Relaxed structures: SrCuO6I

The Cu and I atoms of SrCuO6I were arranged in different patterns on the sites that they share. All patterns used one cell of 18 atoms with 4 of these sites, and the atoms and the lattice relaxed.

SrCuO6I (P312), relaxed in r2SCAN (VASP):
{"group": "P312", "cell": {"a": 5.144, "c": 5.374}, "sites": [["Cu", "1b", 0, 0, 0.5], ["I", "1f", "2/3", "1/3", 0.5], ["O", "6l", 0.3505, 0.0565, 0.2986], ["Sr", "1c", "1/3", "2/3", 0]]}

SrCuO6I (P312), relaxed in PBEsol (VASP):
{"group": "P312", "cell": {"a": 5.148, "c": 5.348}, "sites": [["Cu", "1d", "1/3", "2/3", 0.5], ["I", "1f", "2/3", "1/3", 0.5], ["O", "6l", 0.3887, 0.0144, 0.7041], ["Sr", "1a", 0, 0, 0]]}

SrCuO6I (P-31c), relaxed in PBEsol (VASP):
{"group": "P-31c", "cell": {"a": 5.147, "c": 10.698}, "sites": [["Cu", "2c", "1/3", "2/3", 0.25], ["I", "2d", "1/3", "2/3", 0.75], ["O", "12i", 0.0145, 0.3886, 0.8521], ["Sr", "2b", 0, 0, 0]]}

SrCuO6I (P-31m), unstable to distortion according to a learned potential, relaxed in PBEsol (VASP):
{"group": "P-31m", "cell": {"a": 5.328, "c": 10.366}, "sites": [["Cu", "2c", "1/3", "2/3", 0], ["I", "2d", "1/3", "2/3", 0.5], ["O", "6k", 0, 0.3586, 0.6121], ["O", "6k", 0, 0.3996, 0.0965], ["Sr", "2e", 0, 0, 0.2143]]}
